Relaxed structures: BaTi5O11

One point defect at a time was put into BaTi5O11: O vacancy (site 11 of 11); Ti vacancy (site 3 of 5); Ba vacancy. The perfect cell has 68 atoms. Its lattice was held, and the atoms relaxed.

BaTi5O11 (P21/c), relaxed in r2SCAN (our DFT code):
{"group": "P2_1/c", "cell": {"a": 7.546, "b": 14.091, "c": 9.942, "beta": 130.28}, "sites": [["Ba", "4e", 0.0344, 0.0823, 0.2346], ["O", "4e", 0.0124, 0.7477, 0.0064], ["O", "4e", 0.0196, 0.6037, 0.8401], ["O", "4e", 0.2114, 0.5717, 0.6713], ["O", "4e", 0.2345, 0.2394, 0.8708], ["O", "4e", 0.2473, 0.0871, 0.0253], ["O", "4e", 0.2667, 0.7412, 0.875], ["O", "4e", 0.2808, 0.0833, 0.5835], ["O", "4e", 0.2992, 0.5909, 0.2282], ["O", "4e", 0.4797, 0.2412, 0.2426], ["O", "4e", 0.4937, 0.0745, 0.3934], ["O", "4e", 0.4987, 0.0979, 0.9118], ["Ti", "4e", 0.0241, 0.661, 0.656], ["Ti", "4e", 0.2393, 0.1758, 0.6894], ["Ti", "4e", 0.2952, 0.6611, 0.0513], ["Ti", "4e", 0.4765, 0.5095, 0.7314], ["Ti", "4e", 0.4905, 0.1743, 0.0699]]}

BaTi5O11 (P21/c), relaxed in PBEsol (our DFT code):
{"group": "P2_1/c", "cell": {"a": 7.513, "b": 14.027, "c": 9.893, "beta": 130.28}, "sites": [["Ba", "4e", 0.0355, 0.0825, 0.235], ["O", "4e", 0.0119, 0.748, 0.0057], ["O", "4e", 0.0179, 0.6027, 0.8394], ["O", "4e", 0.2098, 0.5708, 0.671], ["O", "4e", 0.2348, 0.24, 0.8709], ["O", "4e", 0.2489, 0.0867, 0.0259], ["O", "4e", 0.2639, 0.7416, 0.8742], ["O", "4e", 0.2803, 0.0828, 0.582], ["O", "4e", 0.2964, 0.5909, 0.2271], ["O", "4e", 0.4812, 0.2415, 0.2429], ["O", "4e", 0.4921, 0.0752, 0.3929], ["O", "4e", 0.4998, 0.0977, 0.912], ["Ti", "4e", 0.0227, 0.661, 0.6559], ["Ti", "4e", 0.2397, 0.1751, 0.6894], ["Ti", "4e", 0.2938, 0.661, 0.0513], ["Ti", "4e", 0.4756, 0.5089, 0.7306], ["Ti", "4e", 0.4916, 0.1747, 0.0703]]}

BaTi5O11 (P21/c), relaxed in MS1 (VASP):
{"group": "P2_1/c", "cell": {"a": 7.578, "b": 14.17, "c": 10.014, "beta": 130.29}, "sites": [["Ba", "4e", 0.0411, 0.0809, 0.2411], ["O", "4e", 0.016, 0.7462, 0.0073], ["O", "4e", 0.019, 0.6038, 0.8391], ["O", "4e", 0.211, 0.5718, 0.6712], ["O", "4e", 0.2309, 0.2394, 0.8701], ["O", "4e", 0.2488, 0.0869, 0.0262], ["O", "4e", 0.2681, 0.7402, 0.8754], ["O", "4e", 0.2805, 0.0827, 0.5842], ["O", "4e", 0.298, 0.5915, 0.2292], ["O", "4e", 0.4794, 0.2411, 0.2422], ["O", "4e", 0.4947, 0.0751, 0.3917], ["O", "4e", 0.4965, 0.0991, 0.9104], ["Ti", "4e", 0.026, 0.6628, 0.6576], ["Ti", "4e", 0.2411, 0.174, 0.6928], ["Ti", "4e", 0.2903, 0.6633, 0.0513], ["Ti", "4e", 0.4737, 0.508, 0.7299], ["Ti", "4e", 0.4889, 0.1741, 0.0712]]}

BaTi5O11 (P21/c), relaxed in HSE06 (our DFT code):
{"group": "P2_1/c", "cell": {"a": 7.528, "b": 14.061, "c": 9.937, "beta": 130.31}, "sites": [["Ba", "4e", 0.038, 0.0815, 0.2397], ["O", "4e", 0.0124, 0.7471, 0.0079], ["O", "4e", 0.0215, 0.6047, 0.8414], ["O", "4e", 0.2113, 0.5716, 0.6718], ["O", "4e", 0.2337, 0.2389, 0.8698], ["O", "4e", 0.2466, 0.0872, 0.0233], ["O", "4e", 0.2692, 0.7405, 0.8764], ["O", "4e", 0.2824, 0.083, 0.5863], ["O", "4e", 0.3018, 0.5911, 0.2302], ["O", "4e", 0.4784, 0.2409, 0.2414], ["O", "4e", 0.4934, 0.0745, 0.3912], ["O", "4e", 0.4986, 0.0987, 0.9114], ["Ti", "4e", 0.0258, 0.6611, 0.6573], ["Ti", "4e", 0.2386, 0.1759, 0.6892], ["Ti", "4e", 0.2973, 0.6614, 0.053], ["Ti", "4e", 0.4748, 0.5097, 0.7293], ["Ti", "4e", 0.4893, 0.174, 0.069]]}

A neutral O vacancy (site 11 of 11) in BaTi5O11 (P21/c), 68-atom cell, relaxed in r2SCAN (our DFT code):
67
Lattice="-7.5457 0 -0.003 -1.1144 0 -7.5846 0 -14.0911 0" pbc="T T T"
O -8.609 -3.527 -7.558
O -6.949 -12.869 -7.398
Ti -6.758 -4.736 -7.215
Ti -5.406 -11.627 -7.045
O -7.068 -8.221 -6.961
O -5.447 -1.377 -6.902
O -5.543 -5.967 -6.803
O -3.914 -10.464 -6.643
O -3.724 -3.378 -6.597
O -2.284 -8.509 -6.377
Ti -1.939 -2.251 -6.404
O -8.165 -1.002 -6.283
Ti -8.059 -9.5 -6.158
O -7.887 -5.788 -5.88
Ba -2.358 -12.923 -5.804
Ti -6.542 -0.135 -5.819
O -6.584 -10.692 -5.748
Ba -3.124 -5.908 -5.579
O -6.413 -3.641 -5.622
O -5.116 -12.816 -5.522
Ti -6.452 -7.156 -5.523
Ti -4.928 -2.484 -5.204
O -4.819 -8.066 -5.134
Ti -3.51 -9.319 -4.985
O -3.152 -1.472 -4.99
O -1.717 -10.428 -4.778
O -1.476 -3.38 -4.707
O -7.46 -13.037 -4.597
O -7.541 -8.418 -4.472
Ti -7.632 -4.637 -4.376
O -5.926 -1.182 -4.401
Ti -6.223 -11.816 -4.182
O -6.019 -5.827 -4.018
O -4.381 -10.607 -3.842
O -4.291 -3.495 -3.727
O -2.626 -8.29 -3.612
Ti -2.393 -2.259 -3.382
Ti -1.088 -9.523 -3.264
O -2.737 -12.922 -3.159
O -1.116 -5.651 -3.119
O -1.158 -1.051 -2.956
O -7.134 -10.688 -2.846
O -5.498 -12.632 -2.581
Ti -5.142 -4.796 -2.634
O -3.858 -6.1 -2.52
Ti -3.741 -11.62 -2.36
Ti -2.234 -6.926 -2.06
O -3.524 -1.268 -2.052
O -2.258 -10.457 -1.962
Ba -5.584 -8.218 -2.012
O -2.058 -3.396 -1.829
Ti -2.106 -13.94 -1.741
O -0.791 -8.334 -1.739
Ba -6.262 -1.084 -1.735
Ti -0.623 -4.626 -1.402
O -0.486 -13.073 -1.288
O -6.4 -5.517 -1.257
Ti -6.719 -11.807 -1.177
O -4.936 -10.72 -0.982
O -4.762 -3.606 -0.982
O -3.144 -8.125 -0.818
O -3.21 -12.717 -0.672
O -1.618 -5.916 -0.613
Ti -3.248 -2.455 -0.526
Ti -1.893 -9.314 -0.396
O -1.708 -1.218 -0.174
O -0.039 -10.533 -0.052

A neutral O vacancy (site 11 of 11) in BaTi5O11 (P21/c), 68-atom cell, relaxed in PBEsol (our DFT code):
67
Lattice="-7.513 0 -0.0051 -1.1117 0 -7.548 0 -14.0272 0" pbc="T T T"
O -8.581 -3.513 -7.525
O -6.912 -12.818 -7.359
Ti -6.742 -4.711 -7.193
Ti -5.379 -11.57 -7.008
O -7.03 -8.18 -6.943
O -5.435 -1.367 -6.87
O -5.518 -5.927 -6.769
O -3.881 -10.423 -6.609
O -3.715 -3.37 -6.563
Ti -1.944 -2.241 -6.369
O -2.267 -8.456 -6.341
O -8.143 -0.988 -6.257
Ti -8.022 -9.442 -6.132
O -7.876 -5.76 -5.865
Ba -2.345 -12.86 -5.772
Ti -6.519 -0.125 -5.797
O -6.547 -10.64 -5.72
Ba -3.131 -5.882 -5.555
O -6.401 -3.621 -5.599
O -5.082 -12.759 -5.487
Ti -6.426 -7.112 -5.49
Ti -4.915 -2.467 -5.17
O -4.791 -8.023 -5.117
Ti -3.489 -9.277 -4.963
O -3.147 -1.453 -4.968
O -1.71 -10.391 -4.755
O -1.482 -3.369 -4.69
O -7.439 -12.968 -4.58
O -7.506 -8.375 -4.453
Ti -7.608 -4.62 -4.382
O -5.908 -1.169 -4.367
Ti -6.187 -11.762 -4.165
O -5.994 -5.8 -4.004
O -4.361 -10.557 -3.821
O -4.261 -3.485 -3.712
O -2.61 -8.247 -3.591
Ti -2.388 -2.25 -3.362
O -2.719 -12.871 -3.155
Ti -1.081 -9.489 -3.249
O -1.11 -5.626 -3.105
O -1.139 -1.057 -2.932
O -7.087 -10.632 -2.828
O -5.468 -12.588 -2.565
Ti -5.113 -4.776 -2.622
O -3.848 -6.081 -2.514
Ti -3.723 -11.579 -2.349
Ti -2.218 -6.909 -2.062
O -3.52 -1.261 -2.051
O -2.24 -10.414 -1.952
Ba -5.553 -8.189 -1.999
O -2.062 -3.39 -1.817
Ti -2.093 -13.886 -1.726
O -0.772 -8.293 -1.726
Ba -6.235 -1.069 -1.728
Ti -0.636 -4.617 -1.387
O -0.475 -13.022 -1.277
O -6.383 -5.5 -1.264
Ti -6.681 -11.75 -1.172
O -4.912 -10.664 -0.978
O -4.763 -3.578 -0.991
O -3.137 -8.097 -0.822
O -3.19 -12.663 -0.668
O -1.619 -5.896 -0.594
Ti -3.241 -2.443 -0.522
Ti -1.873 -9.271 -0.395
O -1.711 -1.207 -0.175
O -0.038 -10.485 -0.05

A neutral O vacancy (site 11 of 11) in BaTi5O11 (P21/c), 68-atom cell, relaxed in MS1 (VASP):
67
Lattice="-7.5784 0 0.0065 -1.1097 0 -7.638 0 -14.1699 0" pbc="T T T"
O -8.618 -3.574 -7.589
O -6.964 -12.945 -7.436
Ti -6.819 -4.742 -7.243
Ti -5.441 -11.705 -7.087
O -7.098 -8.262 -7.001
O -5.448 -1.401 -6.935
O -5.567 -5.998 -6.831
O -3.935 -10.507 -6.69
O -3.703 -3.393 -6.635
O -2.293 -8.558 -6.417
Ti -1.936 -2.289 -6.43
O -8.192 -1.013 -6.32
Ti -8.1 -9.539 -6.165
O -7.916 -5.813 -5.912
Ti -6.576 -0.118 -5.859
Ba -2.35 -13.013 -5.795
O -6.613 -10.755 -5.786
Ba -3.123 -5.962 -5.661
O -5.117 -12.88 -5.563
Ti -6.458 -7.177 -5.571
O -6.425 -3.662 -5.645
Ti -4.928 -2.479 -5.261
O -4.834 -8.109 -5.159
Ti -3.525 -9.394 -5.031
O -3.152 -1.474 -5.029
O -1.744 -10.482 -4.819
O -1.468 -3.381 -4.74
O -7.469 -13.107 -4.634
O -7.58 -8.481 -4.506
Ti -7.63 -4.659 -4.366
O -5.934 -1.182 -4.431
Ti -6.208 -11.855 -4.206
O -6.053 -5.856 -4.036
O -4.415 -10.687 -3.874
O -4.278 -3.485 -3.741
O -2.631 -8.335 -3.63
Ti -2.433 -2.3 -3.408
Ti -1.1 -9.56 -3.281
O -2.751 -13.004 -3.174
O -1.119 -5.671 -3.134
O -1.175 -1.064 -2.963
O -7.17 -10.762 -2.863
O -5.523 -12.702 -2.587
Ti -5.168 -4.789 -2.63
O -3.876 -6.13 -2.535
Ti -3.758 -11.708 -2.349
Ti -2.27 -6.988 -2.077
O -3.548 -1.284 -2.057
O -2.268 -10.516 -1.977
Ba -5.603 -8.235 -1.978
O -0.782 -8.39 -1.758
O -2.06 -3.414 -1.837
Ba -6.294 -1.075 -1.795
Ti -2.094 -14.043 -1.741
Ti -0.615 -4.658 -1.436
O -0.481 -13.145 -1.299
O -6.417 -5.55 -1.257
Ti -6.749 -11.847 -1.193
O -4.979 -10.782 -0.99
O -4.775 -3.637 -0.975
O -3.145 -8.181 -0.834
O -3.231 -12.773 -0.683
O -1.613 -5.957 -0.628
Ti -3.247 -2.461 -0.534
Ti -1.869 -9.402 -0.397
O -1.716 -1.224 -0.181
O -0.066 -10.573 -0.059

A neutral O vacancy (site 11 of 11) in BaTi5O11 (P21/c), 68-atom cell, relaxed in HSE06 (our DFT code):
67
Lattice="-7.5278 0 0.005 -1.1037 0 -7.5768 0 -14.0611 0" pbc="T T T"
O -8.588 -3.528 -7.532
O -6.916 -12.841 -7.399
Ti -6.731 -4.729 -7.179
Ti -5.389 -11.608 -7.039
O -7.053 -8.201 -6.924
O -5.427 -1.385 -6.889
O -5.533 -5.959 -6.775
O -3.91 -10.43 -6.643
O -3.706 -3.363 -6.583
O -2.279 -8.505 -6.378
Ti -1.924 -2.247 -6.396
O -8.143 -0.999 -6.268
Ti -8.04 -9.488 -6.144
Ba -2.351 -12.907 -5.754
O -7.848 -5.777 -5.849
Ti -6.521 -0.138 -5.824
O -6.566 -10.676 -5.745
Ba -3.097 -5.906 -5.612
O -6.386 -3.639 -5.6
O -5.105 -12.787 -5.526
Ti -6.433 -7.147 -5.499
Ti -4.9 -2.477 -5.197
O -4.797 -8.045 -5.122
Ti -3.501 -9.299 -4.988
O -3.134 -1.482 -4.975
O -1.708 -10.398 -4.779
O -1.456 -3.36 -4.688
O -7.425 -13.013 -4.601
O -7.515 -8.412 -4.462
O -5.9 -1.177 -4.414
Ti -7.599 -4.613 -4.341
Ti -6.209 -11.789 -4.183
O -6.013 -5.818 -3.991
O -4.356 -10.594 -3.845
O -4.298 -3.483 -3.714
O -2.608 -8.274 -3.621
Ti -2.376 -2.254 -3.364
Ti -1.084 -9.492 -3.266
O -2.735 -12.897 -3.131
O -1.119 -5.635 -3.114
O -1.165 -1.044 -2.939
O -7.125 -10.677 -2.846
O -5.489 -12.593 -2.582
Ti -5.139 -4.786 -2.62
O -3.851 -6.088 -2.506
Ti -3.734 -11.591 -2.355
Ti -2.231 -6.899 -2.069
O -2.254 -10.429 -1.966
Ba -5.573 -8.186 -1.962
O -3.507 -1.268 -2.033
O -0.795 -8.32 -1.75
O -2.047 -3.38 -1.82
Ba -6.246 -1.071 -1.768
Ti -2.101 -13.906 -1.719
Ti -0.601 -4.609 -1.416
O -0.48 -13.046 -1.29
Ti -6.706 -11.781 -1.179
O -6.374 -5.501 -1.232
O -4.923 -10.705 -0.983
O -4.738 -3.612 -0.96
O -3.125 -8.105 -0.827
O -3.199 -12.68 -0.669
O -1.602 -5.904 -0.64
Ti -3.241 -2.452 -0.521
Ti -1.895 -9.296 -0.408
O -1.708 -1.218 -0.159
O -0.029 -10.504 -0.061

A neutral Ti vacancy (site 3 of 5) in BaTi5O11 (P21/c), 68-atom cell, spin-polarized, relaxed in r2SCAN (VASP):
67
Lattice="-7.5538 0 -0.0033 -1.1159 0 -7.5961 0 -14.106 0" pbc="T T T"
O -8.502 -3.59 -7.577
O -7.039 -12.829 -7.371
Ti -6.633 -4.748 -7.218
Ti -5.494 -11.659 -7.023
O -7.133 -8.236 -6.991
O -5.521 -1.2 -6.866
O -5.469 -6.028 -6.704
O -3.987 -10.438 -6.643
O -3.593 -3.343 -6.6
Ti -2.009 -2.419 -6.45
O -2.335 -8.506 -6.379
O -8.261 -0.991 -6.294
Ti -8.138 -9.539 -6.151
Ba -2.412 -12.944 -5.802
O -7.836 -5.734 -5.846
O -6.656 -10.694 -5.739
O -6.337 -3.644 -5.654
Ti -6.672 -0.178 -5.726
Ti -6.507 -7.218 -5.59
Ba -3.046 -5.886 -5.595
Ti -4.892 -2.309 -5.591
O -5.192 -12.796 -5.485
O -4.872 -8.069 -5.068
Ti -3.556 -9.323 -4.98
O -3.151 -1.399 -5.038
O -1.776 -10.437 -4.781
O -1.505 -3.401 -4.761
O -7.569 -13.022 -4.515
O -7.608 -8.45 -4.491
Ti -7.574 -4.445 -4.4
O -5.94 -1.219 -4.41
Ti -6.283 -11.835 -4.163
O -6.149 -5.988 -3.876
O -4.419 -10.606 -3.823
O -4.217 -3.476 -3.78
O -2.647 -8.285 -3.601
Ti -2.733 -2.286 -3.41
Ti -1.112 -9.527 -3.254
O -2.771 -12.945 -3.152
O -0.951 -5.678 -3.142
O -1.122 -1.104 -2.978
O -7.177 -10.678 -2.83
O -6.788 -3.712 -2.828
O -5.541 -12.647 -2.558
O -3.783 -6.034 -2.645
Ti -5.039 -4.644 -2.533
Ti -3.8 -11.628 -2.346
Ba -5.603 -8.226 -2.061
O -1.767 -3.402 -2.129
O -3.464 -1.276 -2.076
Ti -2.27 -6.952 -2.041
O -2.308 -10.46 -1.943
Ti -2.193 -13.954 -1.704
O -0.813 -8.343 -1.733
Ba -6.122 -1.218 -1.662
Ti -0.38 -4.716 -1.414
O -0.538 -13.089 -1.295
Ti -6.773 -11.848 -1.169
O -6.313 -5.684 -1.175
O -4.974 -10.727 -0.975
O -4.672 -3.773 -0.984
O -3.159 -8.079 -0.83
O -1.601 -5.84 -0.671
O -3.261 -12.741 -0.647
Ti -1.917 -9.354 -0.378
O -1.504 -1.151 -0.252
O -0.128 -10.536 -0.044

A neutral Ti vacancy (site 3 of 5) in BaTi5O11 (P21/c), 68-atom cell, spin-polarized, relaxed in PBEsol (our DFT code) (doubtful):
67
Lattice="-7.513 0 -0.0051 -1.1117 0 -7.548 0 -14.0272 0" pbc="T T T"
O -6.998 -12.75 -7.294
Ti -6.638 -4.72 -7.25
Ti -5.405 -11.597 -7.004
O -7.065 -8.173 -6.928
O -5.487 -1.193 -6.828
O -5.46 -5.982 -6.72
O -3.937 -10.39 -6.58
O -3.602 -3.337 -6.576
Ti -2.019 -2.401 -6.415
O -2.301 -8.447 -6.324
O -8.204 -0.977 -6.221
Ti -8.063 -9.437 -6.117
O -7.838 -5.717 -5.847
Ba -2.378 -12.882 -5.745
O -6.597 -10.627 -5.683
O -6.336 -3.614 -5.666
Ti -6.603 -0.149 -5.693
Ti -4.868 -2.324 -5.556
Ti -6.426 -7.092 -5.494
Ba -3.068 -5.833 -5.531
O -5.129 -12.735 -5.436
O -4.819 -8.021 -5.034
O -3.161 -1.4 -5.002
Ti -3.518 -9.276 -4.937
O -1.504 -3.377 -4.782
O -1.748 -10.382 -4.73
O -7.497 -12.922 -4.487
O -7.533 -8.39 -4.434
Ti -7.523 -4.466 -4.402
O -5.924 -1.214 -4.375
Ti -6.194 -11.752 -4.12
O -6.084 -5.848 -3.972
O -4.366 -10.56 -3.79
O -4.204 -3.494 -3.796
O -2.61 -8.232 -3.57
Ti -2.685 -2.272 -3.368
Ti -1.085 -9.483 -3.232
O -2.717 -12.899 -3.118
O -1.095 -5.61 -3.127
O -1.161 -1.2 -2.878
O -7.094 -10.601 -2.798
O -6.806 -3.674 -2.835
O -3.817 -6.05 -2.586
Ti -5.077 -4.658 -2.616
O -5.477 -12.586 -2.526
Ti -3.728 -11.606 -2.319
O -1.823 -3.428 -2.097
O -3.52 -1.24 -2.087
Ba -5.583 -8.17 -2.018
Ti -2.288 -6.911 -2.025
O -2.261 -10.413 -1.918
Ti -2.14 -13.989 -1.683
O -0.799 -8.283 -1.699
Ba -6.134 -1.247 -1.659
Ti -0.461 -4.655 -1.424
O -0.496 -13.024 -1.335
O -6.347 -5.658 -1.221
Ti -6.718 -11.778 -1.148
O -4.92 -10.664 -0.954
O -4.704 -3.758 -1.042
O -3.155 -8.066 -0.812
O -3.221 -12.674 -0.626
O -1.634 -5.8 -0.644
Ti -1.88 -9.282 -0.376
O -1.493 -1.07 -0.161
O -0.097 -10.474 -0.03
O -7.361 -3.535 -0.016

A neutral Ti vacancy (site 3 of 5) in BaTi5O11 (P21/c), 68-atom cell, spin-polarized, relaxed in MS1 (VASP):
67
Lattice="-7.5784 0 0.0065 -1.1097 0 -7.638 0 -14.1699 0" pbc="T T T"
O -8.544 -3.627 -7.594
O -7.038 -12.89 -7.409
Ti -6.7 -4.761 -7.243
Ti -5.496 -11.726 -7.063
O -7.142 -8.267 -7.02
O -5.547 -1.213 -6.885
O -3.982 -10.482 -6.684
O -5.499 -6.043 -6.72
O -3.618 -3.36 -6.606
Ti -2.029 -2.418 -6.462
O -2.326 -8.55 -6.414
O -8.292 -0.997 -6.305
Ti -8.146 -9.566 -6.162
O -7.872 -5.762 -5.865
Ba -2.4 -13.012 -5.803
O -6.655 -10.742 -5.776
Ti -6.683 -0.167 -5.755
Ba -3.06 -5.918 -5.675
O -6.375 -3.66 -5.668
Ti -6.5 -7.244 -5.607
Ti -4.918 -2.329 -5.587
O -5.189 -12.855 -5.521
O -4.871 -8.11 -5.097
O -3.16 -1.411 -5.057
Ti -3.548 -9.385 -5.024
O -1.778 -10.478 -4.815
O -1.518 -3.409 -4.773
O -7.57 -13.065 -4.549
O -7.618 -8.498 -4.517
Ti -7.603 -4.481 -4.414
O -5.955 -1.21 -4.417
Ti -6.274 -11.862 -4.193
O -4.427 -10.668 -3.854
O -6.182 -6.001 -3.899
O -4.254 -3.468 -3.777
O -2.64 -8.322 -3.621
Ti -2.735 -2.323 -3.428
Ti -1.114 -9.563 -3.27
O -2.767 -13.007 -3.168
O -0.969 -5.7 -3.159
O -1.113 -1.116 -2.974
O -7.188 -10.73 -2.845
O -6.826 -3.735 -2.824
O -5.545 -12.696 -2.574
O -3.805 -6.054 -2.639
Ti -5.077 -4.671 -2.516
Ti -3.803 -11.695 -2.348
Ti -2.282 -6.998 -2.066
O -1.817 -3.457 -2.132
O -3.444 -1.282 -2.077
O -2.3 -10.506 -1.964
Ba -5.607 -8.258 -2.033
O -0.8 -8.384 -1.752
Ti -2.16 -14.016 -1.716
Ba -6.102 -1.216 -1.672
Ti -0.4 -4.727 -1.435
O -0.522 -13.131 -1.314
Ti -6.77 -11.877 -1.183
O -6.336 -5.706 -1.183
O -4.989 -10.78 -0.984
O -4.717 -3.785 -0.962
O -3.154 -8.132 -0.843
O -3.262 -12.785 -0.665
O -1.596 -5.887 -0.685
Ti -1.886 -9.414 -0.387
O -1.508 -1.146 -0.25
O -0.119 -10.565 -0.056

A neutral Ba vacancy in BaTi5O11 (P21/c), 68-atom cell, spin-polarized, relaxed in r2SCAN (our DFT code):
67
Lattice="-7.5457 0 -0.003 -1.1144 0 -7.5846 0 -14.0911 0" pbc="T T T"
O -8.608 -3.521 -7.577
O -6.97 -12.843 -7.369
Ti -6.741 -4.774 -7.214
Ti -5.388 -11.594 -7.041
O -5.373 -1.347 -6.984
O -7.051 -8.214 -6.948
O -5.493 -6.019 -6.874
O -3.912 -10.449 -6.624
O -3.677 -3.344 -6.621
O -2.286 -8.522 -6.357
Ti -1.914 -2.348 -6.353
O -8.145 -1.025 -6.37
Ti -8.014 -9.454 -6.07
O -7.801 -5.733 -5.907
Ba -2.388 -12.933 -5.789
Ti -6.602 -0.094 -5.777
O -6.593 -10.681 -5.719
O -6.348 -3.619 -5.702
Ti -6.301 -7.092 -5.622
O -5.135 -12.803 -5.513
Ti -4.88 -2.546 -5.233
Ti -3.497 -9.252 -4.983
O -4.883 -8.129 -5.035
O -3.13 -1.451 -4.991
O -1.735 -10.419 -4.744
O -1.436 -3.302 -4.746
O -7.472 -13.044 -4.586
O -5.908 -1.201 -4.476
O -7.575 -8.437 -4.448
Ti -7.681 -4.656 -4.356
Ti -6.209 -11.789 -4.158
O -6.06 -5.831 -4.017
O -4.41 -10.613 -3.835
O -4.284 -3.442 -3.709
O -2.67 -8.316 -3.521
Ti -2.42 -2.207 -3.399
Ti -1.078 -9.491 -3.267
O -2.754 -12.884 -3.134
O -1.131 -5.686 -3.149
O -6.947 -3.722 -2.852
O -1.174 -1.015 -2.93
O -7.177 -10.718 -2.83
Ti -5.194 -4.775 -2.702
O -5.52 -12.637 -2.562
Ti -3.772 -11.583 -2.351
O -3.894 -6.037 -2.404
Ti -2.266 -6.86 -2.157
Ba -5.627 -8.201 -2.055
O -3.525 -1.284 -2.077
O -2.33 -10.403 -1.883
O -2.041 -3.402 -1.86
Ba -6.27 -1.206 -1.815
Ti -2.142 -13.925 -1.716
O -0.777 -8.347 -1.712
Ti -0.567 -4.659 -1.401
O -0.511 -13.087 -1.252
Ti -6.712 -11.857 -1.153
O -6.389 -5.587 -1.23
O -4.973 -10.711 -0.965
O -4.755 -3.61 -0.975
O -3.177 -8.216 -0.866
O -1.627 -5.927 -0.702
O -3.237 -12.693 -0.648
Ti -3.209 -2.592 -0.611
Ti -1.673 -9.404 -0.338
O -1.855 -1.13 -0.102
O -0.065 -10.52 -0.03

A neutral Ba vacancy in BaTi5O11 (P21/c), 68-atom cell, spin-polarized, relaxed in PBEsol (our DFT code):
67
Lattice="-7.513 0 -0.0051 -1.1117 0 -7.548 0 -14.0272 0" pbc="T T T"
O -8.565 -3.51 -7.536
O -6.91 -12.806 -7.342
Ti -6.744 -4.749 -7.183
Ti -5.34 -11.541 -6.997
O -6.995 -8.18 -6.927
O -5.449 -1.365 -6.915
O -5.476 -5.971 -6.827
O -3.877 -10.397 -6.582
O -3.693 -3.304 -6.593
Ti -1.949 -2.301 -6.374
O -2.241 -8.477 -6.313
O -8.159 -0.985 -6.289
Ti -7.991 -9.42 -6.09
O -7.793 -5.729 -5.876
Ti -6.547 -0.151 -5.845
Ba -2.352 -12.866 -5.744
O -6.551 -10.642 -5.697
Ti -6.267 -7.058 -5.575
O -6.358 -3.629 -5.639
O -5.09 -12.751 -5.479
Ti -4.9 -2.483 -5.222
O -4.837 -8.084 -4.994
O -3.159 -1.42 -4.985
Ti -3.462 -9.224 -4.941
O -1.695 -10.378 -4.725
O -1.475 -3.299 -4.722
O -7.455 -12.983 -4.584
O -7.5 -8.388 -4.432
O -5.912 -1.177 -4.423
Ti -7.679 -4.629 -4.345
Ti -6.204 -11.791 -4.167
O -6.042 -5.81 -3.993
O -4.353 -10.562 -3.809
O -4.283 -3.405 -3.687
O -2.618 -8.283 -3.514
Ti -2.46 -2.233 -3.401
Ti -1.016 -9.425 -3.268
O -2.691 -12.823 -3.124
O -1.136 -5.665 -3.114
O -1.189 -1.038 -2.947
O -7.125 -10.672 -2.8
O -6.935 -3.694 -2.834
Ti -5.185 -4.74 -2.681
O -5.473 -12.603 -2.554
Ti -3.779 -11.591 -2.359
O -3.89 -6.021 -2.391
Ti -2.273 -6.848 -2.1
O -3.541 -1.242 -2.056
Ba -5.56 -8.165 -2.027
O -2.299 -10.371 -1.885
O -2.065 -3.377 -1.849
Ba -6.284 -1.209 -1.806
Ti -2.087 -13.902 -1.682
O -0.738 -8.295 -1.699
Ti -0.595 -4.617 -1.406
O -0.475 -13.033 -1.257
O -6.381 -5.569 -1.229
Ti -6.672 -11.773 -1.147
O -4.932 -10.666 -0.96
O -4.743 -3.603 -0.982
O -3.138 -8.194 -0.88
O -1.637 -5.885 -0.665
O -3.187 -12.648 -0.635
Ti -3.256 -2.484 -0.567
Ti -1.739 -9.274 -0.348
O -1.716 -1.184 -0.199
O -0.047 -10.48 -0.032

A neutral Ba vacancy in BaTi5O11 (P21/c), 68-atom cell, spin-polarized, relaxed in MS1 (VASP):
67
Lattice="-7.5784 0 0.0065 -1.1097 0 -7.638 0 -14.1699 0" pbc="T T T"
O -8.618 -3.561 -7.608
O -6.981 -12.919 -7.41
Ti -6.785 -4.787 -7.247
Ti -5.438 -11.683 -7.085
O -7.08 -8.255 -6.983
O -5.419 -1.369 -7.026
O -5.52 -6.045 -6.902
O -3.926 -10.502 -6.676
O -3.687 -3.356 -6.657
O -2.288 -8.573 -6.403
Ti -1.93 -2.37 -6.405
O -8.183 -1.028 -6.391
Ti -8.068 -9.487 -6.092
O -7.838 -5.766 -5.925
Ba -2.39 -13.009 -5.794
O -6.612 -10.741 -5.763
Ti -6.649 -0.07 -5.821
O -6.376 -3.644 -5.712
O -5.139 -12.87 -5.554
Ti -6.328 -7.127 -5.632
Ti -4.887 -2.542 -5.266
O -4.896 -8.184 -5.07
Ti -3.513 -9.332 -5.022
O -3.147 -1.461 -5.033
O -1.75 -10.47 -4.785
O -1.44 -3.318 -4.767
O -7.495 -13.098 -4.62
O -7.598 -8.486 -4.468
O -5.921 -1.196 -4.51
Ti -7.667 -4.671 -4.383
Ti -6.196 -11.818 -4.195
O -6.076 -5.855 -4.034
O -4.434 -10.694 -3.865
O -4.272 -3.438 -3.718
O -2.671 -8.36 -3.545
Ti -2.458 -2.269 -3.433
Ti -1.101 -9.537 -3.273
O -2.758 -12.967 -3.16
O -1.111 -5.703 -3.154
O -1.191 -1.04 -2.945
O -7.207 -10.786 -2.84
O -6.953 -3.734 -2.847
Ti -5.194 -4.791 -2.676
O -5.538 -12.705 -2.577
O -3.894 -6.07 -2.425
Ti -3.783 -11.682 -2.339
Ti -2.249 -6.91 -2.17
O -3.547 -1.299 -2.081
Ba -5.652 -8.217 -2.022
O -2.328 -10.463 -1.904
O -2.046 -3.425 -1.869
Ba -6.303 -1.195 -1.877
Ti -2.124 -14.034 -1.737
O -0.78 -8.393 -1.73
Ti -0.562 -4.686 -1.432
O -0.501 -13.16 -1.268
Ti -6.743 -11.895 -1.187
O -6.399 -5.619 -1.235
O -5.009 -10.776 -0.979
O -4.766 -3.643 -0.97
O -3.182 -8.257 -0.879
O -3.254 -12.754 -0.673
O -1.623 -5.962 -0.704
Ti -3.211 -2.586 -0.619
Ti -1.695 -9.488 -0.33
O -1.857 -1.156 -0.122
O -0.067 -10.574 -0.034
